Relaxed structures from a DFT study of Ce on Ti's site in TiO2 (P42/mnm)

They can include metastable forms and reference structures, such as a clean host or a free molecule. Learned potentials proposed many of the starting structures, and made any amorphous part.

A periodic cell (CeO52Ti25), relaxed in r2SCAN:
78
Lattice="9.1927 0 -2.9531 0 4.5963 -8.8593 4.5963 9.1927 0" pbc="T T T"
Ti 6.857 6.929 -10.314
O 10.09 8.277 -10.304
O 8.26 10.061 -10.342
Ti 11.455 11.436 -10.298
O 10.078 12.869 -10.31
O 8.216 5.557 -10.017
Ti 4.614 4.639 -8.854
O 1.554 6.075 -8.854
O 3.25 7.844 -8.861
Ti 4.622 9.207 -8.872
O 5.973 10.649 -8.858
O 7.753 12.436 -8.868
O 12.365 12.368 -8.861
O 5.942 6.03 -8.826
O 10.617 6 -8.849
O 7.765 7.824 -8.83
Ti 9.137 9.208 -8.831
O 10.548 10.576 -8.845
Ti 9.257 4.623 -8.721
O 12.885 10.105 -7.459
O 5.48 3.701 -7.401
O 3.703 5.509 -7.363
Ti 6.931 6.874 -7.36
Ti 11.487 6.929 -7.373
Ti 2.343 6.973 -7.36
O 5.516 8.318 -7.41
O 10.078 8.291 -7.38
O 3.696 10.097 -7.399
O 8.269 10.095 -7.373
Ti 6.903 11.547 -7.377
Ti 11.512 11.515 -7.404
O 8.284 5.502 -7.306
O 0.921 3.67 -7.187
Ti 4.649 9.213 -5.962
O 3.231 3.19 -5.888
O 7.748 3.226 -5.927
Ti 4.575 4.591 -5.93
O 5.994 5.989 -5.903
O 10.567 5.966 -5.926
O 3.221 7.813 -5.885
O 7.798 7.79 -5.897
Ti 9.203 9.206 -5.901
O 6.024 10.58 -5.894
O 10.532 10.61 -5.93
Ti 9.178 4.53 -5.836
O 12.82 10.16 -4.743
O 5.52 8.278 -4.503
O 10.09 8.27 -4.453
Ti 2.317 2.245 -4.413
Ti 6.809 2.3 -4.447
O 0.902 3.66 -4.35
O 5.507 3.7 -4.423
O 10.099 3.667 -4.415
O 3.699 5.5 -4.438
O 8.271 5.453 -4.393
Ti 11.416 6.806 -4.444
Ti 6.905 6.861 -4.446
O 8.319 10.088 -4.404
Ti 4.586 9.165 -3.086
O 1.445 1.387 -2.952
O 7.856 3.072 -2.952
O 3.232 3.213 -2.97
Ti 4.586 4.653 -2.978
O 10.541 5.928 -2.953
O 5.999 5.986 -2.967
O 12.264 7.676 -2.956
O 3.188 7.767 -2.962
O 7.83 7.767 -2.967
Ce 9.066 0.123 -2.949
O 6.087 1.313 -2.948
Ti 9.17 4.563 -2.905
Ti 9.195 9.119 -2.944
O 5.513 8.261 -1.668
O 3.738 0.915 -1.51
Ti 2.373 2.331 -1.505
O 5.517 3.716 -1.491
O 3.691 5.497 -1.493
Ti 6.858 6.928 -1.477

A periodic cell (CeO52Ti25, charge +2), relaxed in r2SCAN:
78
Lattice="9.1927 0 -2.9531 0 4.5963 -8.8593 4.5963 9.1927 0" pbc="T T T"
Ti 6.799 7.012 -10.254
O 10.083 8.168 -10.324
O 8.28 10.024 -10.33
Ti 11.438 11.387 -10.266
O 10.11 12.852 -10.313
O 8.227 5.664 -9.908
Ti 4.619 4.659 -8.891
O 3.118 7.678 -8.87
Ti 4.576 9.218 -8.869
O 5.934 10.659 -8.888
O 7.816 12.388 -8.865
O 12.379 12.361 -8.882
O 5.942 6.036 -8.803
O 10.673 6.009 -8.821
O 7.721 7.867 -8.803
Ti 9.167 9.146 -8.777
O 10.561 10.546 -8.826
Ti 9.313 4.64 -8.732
O 12.899 10.126 -7.456
O 5.494 3.741 -7.408
O 3.66 5.5 -7.394
O 5.472 8.285 -7.413
O 10.09 8.274 -7.351
O 3.658 10.013 -7.389
O 8.276 10.073 -7.39
Ti 6.822 11.635 -7.415
Ti 11.492 11.561 -7.42
O 0.888 3.748 -7.276
O 8.301 5.512 -7.29
Ti 6.918 6.855 -7.325
Ti 11.476 6.915 -7.241
Ti 2.464 7.028 -7.179
Ti 4.737 9.241 -5.964
O 3.226 3.215 -5.947
O 7.713 3.264 -5.929
Ti 4.567 4.596 -5.948
O 5.985 6.004 -5.879
O 10.577 5.957 -5.898
O 7.783 7.797 -5.869
Ti 9.155 9.272 -5.905
O 6.027 10.606 -5.947
O 10.508 10.649 -5.943
Ti 9.118 4.542 -5.845
O 3.246 7.835 -5.81
O 12.792 10.253 -4.792
Ti 2.331 2.3 -4.45
Ti 6.737 2.343 -4.474
O 5.527 8.305 -4.473
O 10.124 8.27 -4.464
O 10.079 3.577 -4.406
O 0.906 3.682 -4.356
O 5.479 3.745 -4.397
O 8.259 5.428 -4.368
O 3.69 5.511 -4.435
Ti 11.359 6.797 -4.363
Ti 6.918 6.898 -4.425
O 8.353 10.107 -4.402
O 1.444 1.408 -3.085
Ti 4.553 9.251 -3.118
O 3.22 3.205 -3.002
Ti 4.575 4.745 -2.97
O 7.849 7.762 -2.95
Ti 9.245 9.11 -2.957
Ce 8.686 0.266 -2.898
O 6.212 1.253 -2.946
O 7.838 3.058 -2.925
Ti 9.218 4.445 -2.938
O 10.512 5.911 -2.921
O 5.92 6.116 -2.88
O 12.333 7.568 -2.943
O 3.272 7.752 -2.886
O 3.88 0.971 -1.573
Ti 2.414 2.305 -1.606
O 5.465 3.718 -1.496
O 3.614 5.414 -1.465
Ti 7.05 6.805 -1.451
O 5.745 8.692 -1.437
O 1.583 0.678 -0.692

A periodic cell (CeO52Ti25, charge +1, atomic moments summing to 0.9 μB), relaxed in r2SCAN:
78
Lattice="9.1927 0 -2.9531 0 4.5963 -8.8593 4.5963 9.1927 0" pbc="T T T"
Ti 6.811 6.995 -10.254
O 10.077 8.164 -10.315
O 8.274 10.033 -10.33
Ti 11.444 11.386 -10.28
O 10.107 12.854 -10.315
O 8.225 5.689 -9.874
Ti 4.62 4.657 -8.891
O 3.114 7.679 -8.86
Ti 4.58 9.214 -8.866
O 5.923 10.662 -8.89
O 7.819 12.389 -8.866
O 12.373 12.366 -8.894
O 5.934 6.04 -8.8
O 10.675 6.011 -8.804
O 7.708 7.884 -8.795
Ti 9.163 9.156 -8.781
O 10.55 10.55 -8.829
Ti 9.306 4.653 -8.727
O 12.898 10.13 -7.47
O 5.494 3.744 -7.412
O 3.654 5.497 -7.39
O 5.477 8.288 -7.413
O 10.091 8.28 -7.354
O 3.657 10.016 -7.385
O 8.27 10.077 -7.387
Ti 6.821 11.634 -7.415
Ti 11.497 11.561 -7.425
O 8.297 5.521 -7.275
Ti 6.923 6.864 -7.325
O 0.909 3.749 -7.246
Ti 11.491 6.928 -7.236
Ti 2.462 7.029 -7.169
Ti 4.736 9.241 -5.96
O 10.5 10.654 -5.957
O 3.236 3.211 -5.943
O 7.702 3.276 -5.939
Ti 4.576 4.599 -5.94
O 5.982 6.003 -5.878
O 10.573 5.958 -5.909
O 7.784 7.799 -5.866
Ti 9.152 9.268 -5.906
O 6.035 10.604 -5.942
Ti 9.125 4.539 -5.846
O 3.252 7.84 -5.811
O 12.783 10.273 -4.843
Ti 6.75 2.325 -4.48
O 5.526 8.302 -4.479
O 10.126 8.269 -4.469
Ti 2.333 2.311 -4.448
O 10.072 3.576 -4.4
O 5.479 3.741 -4.397
O 8.256 5.428 -4.365
O 3.695 5.513 -4.434
Ti 11.36 6.782 -4.36
Ti 6.915 6.89 -4.418
O 8.352 10.107 -4.401
O 0.905 3.678 -4.349
O 1.443 1.408 -3.088
Ti 4.561 9.258 -3.111
O 3.221 3.205 -2.993
Ti 4.576 4.724 -2.971
O 7.857 7.759 -2.955
Ti 9.255 9.117 -2.964
Ce 8.698 0.254 -2.913
O 6.202 1.255 -2.946
O 7.835 3.059 -2.927
Ti 9.201 4.44 -2.934
O 10.501 5.895 -2.922
O 5.92 6.112 -2.882
O 12.323 7.542 -2.947
O 3.278 7.752 -2.878
O 3.887 0.972 -1.576
Ti 2.406 2.284 -1.591
O 5.468 3.722 -1.489
O 3.612 5.406 -1.465
Ti 7.04 6.821 -1.452
O 5.761 8.673 -1.472
O 1.593 0.672 -0.704

A periodic cell (CeO52Ti25), relaxed in r2SCAN:
78
Lattice="9.1927 0 -2.9531 0 4.5963 -8.8593 4.5963 9.1927 0" pbc="T T T"
Ti 6.866 6.894 -10.329
O 10.093 8.282 -10.307
O 8.267 10.064 -10.333
Ti 11.407 11.432 -10.327
O 10.07 12.87 -10.31
O 8.237 5.55 -10.07
Ti 4.595 4.632 -8.857
O 1.542 6.097 -8.86
O 3.256 7.851 -8.859
Ti 4.608 9.225 -8.884
O 5.962 10.672 -8.859
O 7.745 12.448 -8.866
O 12.36 12.379 -8.863
O 5.948 6.028 -8.835
O 10.612 6.008 -8.85
O 7.773 7.814 -8.836
Ti 9.161 9.164 -8.837
O 10.552 10.572 -8.841
Ti 9.199 4.598 -8.72
O 12.889 10.111 -7.458
O 5.481 3.702 -7.405
O 3.703 5.509 -7.362
Ti 6.895 6.905 -7.372
O 5.517 8.326 -7.411
O 10.085 8.288 -7.377
O 3.693 10.104 -7.398
O 8.276 10.091 -7.379
Ti 6.924 11.518 -7.371
Ti 11.495 11.515 -7.411
O 8.279 5.506 -7.306
Ti 2.348 6.934 -7.347
O 0.945 3.655 -7.141
Ti 4.619 9.226 -5.966
O 3.246 3.184 -5.886
O 7.759 3.219 -5.925
Ti 4.601 4.587 -5.91
O 5.995 5.992 -5.907
O 10.57 5.971 -5.925
O 3.223 7.817 -5.889
O 7.801 7.794 -5.903
Ti 9.204 9.208 -5.908
O 6.032 10.574 -5.888
O 10.545 10.607 -5.928
Ti 9.171 4.566 -5.845
O 12.84 10.139 -4.699
Ti 6.863 2.288 -4.459
Ti 11.438 6.844 -4.47
O 5.519 8.28 -4.507
Ti 2.307 2.272 -4.424
O 0.906 3.673 -4.353
O 5.516 3.698 -4.43
O 10.103 3.679 -4.416
O 3.709 5.501 -4.438
O 8.275 5.459 -4.398
Ti 2.31 6.904 -4.429
Ti 6.906 6.886 -4.449
O 10.091 8.277 -4.45
O 8.315 10.088 -4.407
Ti 4.622 9.197 -3.088
Ce 9.166 0.024 -2.951
O 1.44 1.404 -2.954
O 7.841 3.101 -2.955
O 3.242 3.217 -2.971
Ti 4.618 4.629 -2.973
O 10.537 5.932 -2.954
O 6.015 5.98 -2.974
O 12.257 7.681 -2.954
O 3.185 7.774 -2.961
O 7.841 7.763 -2.974
Ti 9.191 9.15 -2.959
O 6.06 1.331 -2.95
Ti 9.183 4.552 -2.921
O 5.544 8.248 -1.715
O 3.727 0.918 -1.505
Ti 2.383 2.359 -1.496
O 5.524 3.722 -1.485
O 3.698 5.502 -1.502
Ti 6.903 6.886 -1.492

A periodic cell (CeO128Ti63), relaxed in r2SCAN:
192
Lattice="-9.1927 -9.1927 0 9.1927 -9.1927 0 0 -9.1927 11.8124" pbc="T T T"
Ce -0.119 -18.265 0.007
O -1.333 -15.287 0.005
Ti -4.634 -13.752 0.004
Ti 0.02 -13.804 0.009
O -3.205 -12.393 0.004
O 1.408 -12.409 0.006
O -6.044 -10.554 0.003
O -1.395 -10.599 0.005
O 3.213 -10.604 0.004
Ti -4.595 -9.189 0.004
Ti 0.004 -9.197 0.003
Ti 4.603 -9.225 0.007
O 6.09 -7.863 0.002
O -3.199 -7.796 0.004
O 1.404 -7.798 0.004
O -7.657 -7.701 0.006
O -5.958 -5.959 0.002
O -1.398 -5.994 0.002
O 3.2 -5.989 0.004
Ti -4.589 -4.599 0.004
Ti 0.002 -4.597 0.004
O -3.231 -3.237 0.003
O 1.362 -3.15 0.002
O -1.497 -1.532 0.003
Ti -2.331 -16.043 1.51
Ti 2.361 -16.026 1.502
O -3.703 -14.682 1.468
O 0.916 -14.694 1.499
O -5.504 -12.882 1.484
O -0.905 -12.912 1.464
O 3.701 -12.892 1.492
Ti -6.907 -11.47 1.497
Ti -2.298 -11.494 1.476
Ti 2.311 -11.502 1.487
Ti 6.87 -11.539 1.524
O -3.703 -10.103 1.472
O 0.908 -10.1 1.467
O 5.499 -10.108 1.496
O -5.476 -8.281 1.491
O -0.897 -8.295 1.47
O 3.717 -8.29 1.462
Ti -2.297 -6.888 1.479
Ti 2.302 -6.898 1.476
O -3.691 -5.501 1.49
O 0.91 -5.491 1.472
O -0.908 -3.716 1.49
O -8.269 -10.12 1.681
O -0.971 -17.417 1.797
O -3.197 -12.4 2.949
O -1.395 -10.6 2.942
Ti 0.007 -9.198 2.926
O 1.407 -7.798 2.942
O 3.207 -5.997 2.949
O -3.245 -16.954 2.989
O 1.43 -16.981 2.978
O 3.22 -15.176 2.992
O -1.432 -15.142 2.988
Ti -4.598 -13.789 2.967
Ti -0.012 -13.786 2.971
Ti 4.604 -13.787 2.963
O -7.78 -12.412 2.978
O 1.4 -12.394 2.952
O 5.988 -12.409 2.992
O -5.973 -10.605 2.979
O 3.202 -10.593 2.952
O 7.789 -10.62 2.974
Ti -4.597 -9.196 2.96
Ti 4.608 -9.178 2.961
O -3.195 -7.799 2.952
O -1.393 -5.998 2.952
Ti 0.013 -4.598 2.967
Ti 0.046 -18.374 3.092
O 3.7 -17.493 4.438
O -3.701 -14.685 4.438
O 0.897 -14.698 4.434
O 5.501 -14.693 4.437
O -5.491 -12.895 4.435
O -0.89 -12.881 4.438
O 3.7 -12.89 4.436
O 8.302 -12.892 4.44
Ti -2.305 -11.494 4.425
Ti 2.313 -11.498 4.425
O -3.686 -10.094 4.432
O 0.907 -10.101 4.398
O 5.507 -10.088 4.434
O -0.899 -8.294 4.396
O 3.689 -8.304 4.437
Ti -2.304 -6.894 4.419
Ti 2.307 -6.893 4.425
O 0.901 -5.509 4.435
O 0.915 -19.302 4.524
O -0.906 -17.478 4.523
Ti -2.292 -16.09 4.46
Ti 2.299 -16.094 4.458
Ti -6.878 -11.51 4.451
Ti 6.918 -11.476 4.451
Ti 0.002 -9.196 5.841
Ti 0.008 -22.979 5.916
O -1.395 -19.788 5.932
O -3.206 -16.983 5.923
O 1.405 -16.988 5.929
O 5.986 -16.983 5.894
O -5.991 -15.19 5.898
O -1.402 -15.18 5.923
O 3.204 -15.189 5.923
O 7.789 -15.18 5.896
Ti -4.588 -13.801 5.912
Ti 0.01 -13.79 5.914
Ti 4.609 -13.79 5.905
O -7.782 -12.407 5.923
O -3.197 -12.396 5.897
O 1.411 -12.406 5.898
O 5.998 -12.396 5.921
O -5.979 -10.604 5.922
O -1.398 -10.596 5.89
O 3.213 -10.604 5.899
Ti -4.593 -9.198 5.911
Ti 4.599 -9.198 5.909
O 1.402 -7.797 5.888
Ti 0.004 -18.389 5.98
O 0.915 -10.109 7.294
O -0.909 -8.286 7.294
O -0.889 -22.076 7.385
Ti -2.294 -20.7 7.396
Ti 2.312 -20.695 7.4
O -3.684 -19.288 7.385
O 0.908 -19.292 7.421
O -5.492 -17.495 7.382
O -0.898 -17.486 7.422
O 3.689 -17.498 7.383
Ti -6.907 -16.108 7.367
Ti -2.302 -16.085 7.398
Ti 2.307 -16.091 7.398
Ti 6.895 -16.074 7.358
O -8.297 -14.702 7.387
O -3.693 -14.695 7.382
O 0.901 -14.701 7.386
O 5.491 -14.685 7.381
O -5.494 -12.893 7.384
O -0.892 -12.893 7.383
O 3.702 -12.894 7.384
Ti -2.285 -11.485 7.367
Ti 2.312 -11.505 7.372
O -3.688 -10.09 7.386
Ti -0.005 -9.219 8.722
O -7.765 -16.984 8.844
O 5.946 -16.956 8.832
O -5.978 -15.18 8.829
O 7.759 -15.144 8.831
O -3.209 -12.413 8.827
O 1.412 -12.413 8.841
O -1.406 -10.62 8.842
O 3.22 -10.606 8.841
Ti -0.008 -23.001 8.869
O -3.196 -21.593 8.871
O 1.399 -21.59 8.869
O -1.395 -19.794 8.878
O 3.201 -19.787 8.87
Ti -4.59 -18.403 8.854
Ti 0.003 -18.392 8.894
Ti 4.601 -18.381 8.86
O -3.194 -16.994 8.866
O 1.406 -16.991 8.878
O -1.394 -15.192 8.867
O 3.207 -15.19 8.871
Ti -4.598 -13.796 8.856
Ti 0.009 -13.794 8.86
Ti 4.589 -13.783 8.854
O 8.225 -17.416 10.023
O 0.924 -10.118 10.136
O 0.911 -23.888 10.325
O 3.699 -22.086 10.328
Ti -2.294 -20.69 10.346
Ti 2.303 -20.702 10.338
O -3.702 -19.297 10.348
O 5.498 -19.302 10.322
O -5.477 -17.476 10.327
O -0.899 -17.488 10.349
Ti -6.837 -16.062 10.301
Ti -2.303 -16.086 10.339
Ti 2.305 -16.092 10.346
Ti 6.839 -16.061 10.309
O -3.693 -14.696 10.328
O 0.91 -14.684 10.347
O -0.911 -12.908 10.328
O 3.688 -12.882 10.335
Ti -2.351 -11.561 10.316
Ti 2.273 -11.471 10.322
O -0.905 -22.107 10.359
O 0.907 -19.295 10.352
O 3.717 -17.483 10.357
O 5.49 -14.683 10.351

A periodic cell (CeO128Ti63, charge +2), relaxed in r2SCAN:
192
Lattice="-9.1927 -9.1927 0 9.1927 -9.1927 0 0 -9.1927 11.8124" pbc="T T T"
O -1.32 -15.325 0.013
Ti 0.054 -13.86 0.001
O -3.188 -12.395 0.01
O 1.431 -12.446 0.004
O -5.97 -10.569 0.023
O -1.362 -10.616 0.004
O 3.25 -10.64 0.002
Ti 4.615 -9.252 0.005
O 6.186 -7.906 0.019
O -3.149 -7.814 0.01
O 1.427 -7.802 0.004
O -1.367 -6.001 0.007
O 3.221 -5.977 0.004
Ti 0.04 -4.593 0.002
O -3.258 -3.279 0.005
Ti -4.651 -13.704 0.053
Ce 8.667 -8.901 0.057
O 3.753 -8.298 1.448
O 0.918 -14.808 1.481
O -3.717 -14.65 1.464
O 3.687 -12.963 1.479
O -5.516 -12.859 1.494
O -0.865 -12.94 1.455
Ti 6.898 -11.578 1.515
Ti -2.254 -11.507 1.483
Ti 2.326 -11.527 1.482
Ti -6.986 -11.37 1.484
O -3.663 -10.098 1.48
O 0.936 -10.116 1.462
O 5.551 -10.117 1.489
O -5.484 -8.296 1.468
O -0.872 -8.307 1.466
Ti -2.258 -6.895 1.482
Ti 2.331 -6.904 1.472
O -3.713 -5.548 1.475
O 0.947 -5.484 1.468
O -0.898 -3.739 1.49
Ti -2.376 -15.955 1.563
O -8.32 -10.034 1.584
Ti 2.479 -15.995 1.685
O -0.954 -17.309 1.919
Ti 4.685 -13.759 2.95
O 1.426 -12.421 2.948
O -1.363 -10.614 2.945
O 3.233 -10.617 2.938
Ti -4.564 -9.219 2.948
Ti 0.024 -9.206 2.899
O 1.432 -7.805 2.924
O -1.379 -6.001 2.95
O 3.235 -5.993 2.937
O 1.488 -17.003 2.988
O -3.244 -16.933 2.995
O 3.256 -15.176 3.049
O -1.452 -15.093 3.01
Ti 0.015 -13.798 2.972
Ti -4.619 -13.733 2.989
O -7.787 -12.374 2.967
O -3.172 -12.403 2.95
O 6.012 -12.42 2.988
O -5.989 -10.575 2.968
O 7.821 -10.629 2.955
Ti 4.641 -9.198 2.951
O -3.184 -7.8 2.951
Ti 0.053 -4.595 2.962
Ti 0.085 -18.391 3.096
O -3.689 -14.666 4.437
O 0.918 -14.721 4.437
O 5.51 -14.691 4.442
O -5.474 -12.872 4.443
O -0.851 -12.884 4.438
O 3.719 -12.896 4.42
O 8.319 -12.895 4.431
Ti -2.282 -11.514 4.431
Ti 2.341 -11.504 4.423
O -3.67 -10.109 4.427
O 0.934 -10.11 4.386
O 5.543 -10.094 4.42
O -0.879 -8.301 4.387
O 3.711 -8.322 4.421
Ti -2.284 -6.896 4.41
Ti 2.348 -6.895 4.387
O 0.925 -5.508 4.422
O 0.94 -19.287 4.532
O -0.881 -17.478 4.54
O 3.722 -17.501 4.453
Ti -2.274 -16.096 4.483
Ti -6.859 -11.494 4.454
Ti 6.964 -11.459 4.465
Ti 2.295 -16.144 4.564
Ti 0.043 -9.206 5.79
O 1.424 -7.807 5.848
O -1.366 -19.803 5.935
Ti -4.571 -18.39 5.902
O -3.179 -16.978 5.924
O -5.96 -15.185 5.854
O -1.37 -15.178 5.93
O 3.218 -15.195 5.937
Ti -9.161 -13.789 5.904
Ti -4.533 -13.81 5.915
Ti 0.045 -13.796 5.915
Ti 4.604 -13.766 5.882
O -7.766 -12.403 5.915
O -3.16 -12.391 5.919
O 1.435 -12.398 5.903
O 6.012 -12.398 5.914
O -5.954 -10.614 5.932
O -1.367 -10.593 5.888
O 3.228 -10.605 5.902
Ti -4.568 -9.204 5.907
O -3.189 -7.792 5.893
O -1.394 -5.987 5.891
Ti -0.002 -18.402 5.994
O 1.415 -16.996 5.972
Ti -6.877 -16.114 7.288
Ti 6.884 -16.056 7.34
O 0.92 -10.087 7.302
O -0.902 -8.277 7.282
O -0.867 -22.088 7.384
Ti -2.288 -20.722 7.409
Ti 2.332 -20.708 7.399
O -3.646 -19.303 7.364
O 0.932 -19.305 7.429
O -5.447 -17.497 7.362
O -0.869 -17.495 7.432
O 3.705 -17.514 7.388
Ti -2.258 -16.085 7.413
O -8.274 -14.703 7.368
O -3.672 -14.704 7.384
O 0.95 -14.671 7.414
O 5.492 -14.67 7.37
O -5.478 -12.914 7.391
O -0.863 -12.887 7.381
O 3.689 -12.891 7.403
Ti -2.225 -11.451 7.373
Ti 2.301 -11.469 7.382
O -3.638 -10.084 7.403
Ti 2.335 -16.083 7.457
O -7.759 -16.987 8.717
Ti -0.035 -9.136 8.668
Ti -4.527 -18.401 8.842
O 5.931 -16.928 8.824
O -5.958 -15.216 8.788
O 7.741 -15.117 8.816
Ti -4.56 -13.785 8.843
Ti 4.618 -13.788 8.818
O -3.185 -12.421 8.818
O 3.234 -10.578 8.845
Ti 0.008 -23.021 8.852
O -3.177 -21.609 8.873
O 1.42 -21.616 8.874
O -1.366 -19.814 8.88
O 3.23 -19.813 8.881
Ti 0.03 -18.42 8.895
Ti 4.611 -18.391 8.86
O -3.126 -17.007 8.855
O 1.431 -16.995 8.894
O -1.365 -15.183 8.873
O 3.243 -15.195 8.888
Ti 0.026 -13.759 8.867
O 1.357 -12.27 8.918
O -1.308 -10.633 8.895
O 8.195 -17.341 9.955
Ti -6.792 -16.095 10.177
O 0.913 -23.996 10.328
O 3.689 -22.151 10.331
Ti 2.31 -20.732 10.336
O -3.662 -19.323 10.341
O 5.547 -19.312 10.323
O -5.337 -17.441 10.282
Ti -2.258 -16.091 10.345
Ti 6.775 -15.994 10.284
O -3.706 -14.741 10.335
O 0.953 -14.663 10.342
O -0.92 -12.95 10.339
O 3.694 -12.858 10.329
Ti -2.362 -11.608 10.332
O -0.872 -22.14 10.364
Ti -2.251 -20.714 10.357
O 0.937 -19.311 10.357
O -0.866 -17.501 10.352
O 3.752 -17.489 10.373
Ti 2.325 -16.091 10.371
O 5.475 -14.657 10.367
Ti 2.421 -11.498 10.353
O 1.134 -9.692 10.384
O -7.642 -17.703 11.125
Ti -4.534 -18.377 11.794
Ti 0.032 -18.404 11.805
O -6.085 -15.323 11.801
Ti -4.619 -13.86 11.799
O 1.36 -12.294 11.791
O -1.435 -10.81 11.803

A periodic cell (CeO128Ti63, charge +1, atomic moments summing to 0.9 μB), relaxed in r2SCAN:
192
Lattice="-9.1927 -9.1927 0 9.1927 -9.1927 0 0 -9.1927 11.8124" pbc="T T T"
Ce -0.184 -18.199 0.006
O -1.302 -15.308 0.002
Ti 0.061 -13.803 0.004
O -3.191 -12.395 0.004
O 1.43 -12.415 0.002
O -6.016 -10.559 0.004
O -1.375 -10.604 0.003
O 3.239 -10.61 0.004
Ti -4.566 -9.195 0
Ti 0.026 -9.193 0.003
Ti 4.637 -9.24 0.003
O 6.132 -7.878 0.003
O -3.177 -7.803 0.003
O 1.425 -7.803 0.004
O -7.636 -7.727 -0.001
O -5.941 -5.968 0.005
O -1.373 -6.002 0.005
O 3.217 -5.988 0.004
Ti -4.57 -4.603 -0.001
Ti 0.042 -4.608 0.005
O -3.212 -3.241 0.001
O 1.382 -3.159 0
O -1.464 -1.544 0.003
Ti 2.374 -16.095 1.52
Ti -2.35 -16.036 1.514
O -3.69 -14.682 1.464
O 0.932 -14.711 1.493
O -5.495 -12.879 1.486
O -0.885 -12.923 1.457
O 3.716 -12.899 1.487
Ti 6.884 -11.579 1.509
Ti -2.266 -11.506 1.478
Ti 2.322 -11.507 1.492
Ti -6.93 -11.45 1.496
O -3.68 -10.111 1.471
O 0.929 -10.107 1.465
O 5.526 -10.114 1.497
O -5.454 -8.29 1.489
O -0.879 -8.302 1.47
O 3.743 -8.294 1.456
Ti -2.293 -6.904 1.482
Ti 2.335 -6.913 1.484
O -3.672 -5.508 1.485
O 0.933 -5.498 1.474
O -0.893 -3.728 1.489
O -8.269 -10.104 1.651
O -0.965 -17.406 1.832
O -3.179 -12.407 2.948
O 1.418 -12.402 2.948
O -1.372 -10.607 2.941
O 3.222 -10.6 2.948
Ti 0.028 -9.202 2.925
O 1.427 -7.805 2.941
O 3.229 -6.002 2.95
O -3.235 -16.954 2.992
O 1.448 -16.997 2.973
O 3.237 -15.188 2.986
O -1.418 -15.139 2.991
Ti -4.588 -13.781 2.956
Ti 0.015 -13.822 2.955
Ti 4.605 -13.8 2.955
O -7.773 -12.41 2.974
O 6.004 -12.416 2.99
O -5.965 -10.607 2.975
O 7.814 -10.633 2.977
Ti -4.575 -9.236 2.967
Ti 4.626 -9.203 2.954
O -3.178 -7.809 2.95
O -1.374 -6.008 2.953
Ti 0.02 -4.627 2.966
Ti 0.021 -18.422 3.096
O 3.717 -17.503 4.437
O -3.683 -14.687 4.435
O 0.917 -14.708 4.429
O 5.521 -14.701 4.432
O -5.477 -12.898 4.433
O -0.869 -12.887 4.432
O 3.716 -12.899 4.433
O 8.316 -12.902 4.438
Ti -2.276 -11.512 4.426
Ti 2.327 -11.52 4.427
O -3.668 -10.103 4.432
O 0.93 -10.107 4.395
O 5.528 -10.094 4.43
O -0.881 -8.301 4.395
O 3.706 -8.312 4.436
Ti -2.287 -6.915 4.422
Ti 2.333 -6.896 4.433
O 0.922 -5.513 4.433
O 0.935 -19.308 4.527
O -0.891 -17.485 4.53
Ti -2.275 -16.098 4.461
Ti 2.31 -16.104 4.457
Ti -6.872 -11.532 4.451
Ti 6.926 -11.489 4.454
Ti 0.036 -9.199 5.839
O -1.376 -19.797 5.932
Ti -4.578 -18.385 5.906
O -3.188 -16.987 5.925
O 1.42 -16.996 5.93
O -5.968 -15.193 5.895
O -1.382 -15.184 5.922
O 3.224 -15.197 5.918
Ti -9.184 -13.801 5.913
Ti -4.545 -13.802 5.905
Ti 0.019 -13.787 5.907
Ti 4.63 -13.825 5.899
O -7.767 -12.413 5.923
O -3.178 -12.4 5.897
O 1.43 -12.411 5.898
O 6.013 -12.402 5.921
O -5.961 -10.611 5.92
O -1.374 -10.602 5.884
O 3.234 -10.61 5.896
Ti -4.596 -9.204 5.912
O -3.191 -7.796 5.895
O 1.423 -7.801 5.891
O -1.385 -5.995 5.893
Ti 0.022 -18.404 5.983
O 0.936 -10.113 7.294
O -0.89 -8.292 7.289
O -0.87 -22.08 7.383
Ti -2.294 -20.701 7.396
Ti 2.337 -20.708 7.398
O -3.667 -19.294 7.385
O 0.929 -19.3 7.423
O -5.471 -17.498 7.379
O -0.879 -17.493 7.424
O 3.704 -17.505 7.383
Ti -6.874 -16.094 7.377
Ti -2.268 -16.09 7.405
Ti 2.315 -16.106 7.404
Ti 6.922 -16.11 7.362
O -8.275 -14.704 7.386
O -3.669 -14.698 7.38
O 0.923 -14.703 7.384
O 5.51 -14.688 7.378
O -5.476 -12.899 7.384
O -0.87 -12.899 7.378
O 3.718 -12.898 7.381
Ti -2.249 -11.464 7.371
Ti 2.351 -11.507 7.375
O -3.664 -10.092 7.385
Ti 0.072 -9.191 8.732
O -7.742 -16.992 8.837
O 5.96 -16.953 8.827
O -5.951 -15.185 8.83
O 7.777 -15.139 8.824
Ti 4.608 -13.792 8.845
O -3.184 -12.414 8.827
O 1.426 -12.406 8.846
O -1.376 -10.632 8.843
O 3.232 -10.599 8.843
Ti 0.017 -22.987 8.86
O -3.18 -21.599 8.871
O 1.419 -21.592 8.87
O -1.374 -19.8 8.878
O 3.224 -19.792 8.869
Ti -4.553 -18.383 8.859
Ti 0.019 -18.411 8.895
Ti 4.638 -18.385 8.865
O -3.171 -16.996 8.866
O 1.427 -16.996 8.879
O -1.37 -15.197 8.868
O 3.227 -15.194 8.869
Ti -4.56 -13.783 8.851
Ti 0.054 -13.789 8.853
O 8.228 -17.407 9.988
O 0.928 -10.097 10.174
O 0.936 -23.899 10.32
O 3.719 -22.092 10.326
Ti 2.337 -20.694 10.336
O -3.68 -19.303 10.345
O 5.527 -19.304 10.32
O -5.452 -17.478 10.327
O -0.878 -17.494 10.348
Ti -2.264 -16.072 10.348
Ti -6.797 -16.037 10.328
Ti 6.866 -16.02 10.308
O -3.669 -14.7 10.329
O 0.935 -14.689 10.345
O -0.888 -12.919 10.329
O 3.701 -12.878 10.328
Ti -2.285 -11.563 10.305
Ti 2.286 -11.434 10.328
O -0.886 -22.113 10.36
Ti -2.271 -20.701 10.35
O 0.93 -19.3 10.354
O 3.743 -17.486 10.361
Ti 2.34 -16.1 10.351
O 5.503 -14.683 10.353
Ti -4.646 -22.916 11.807
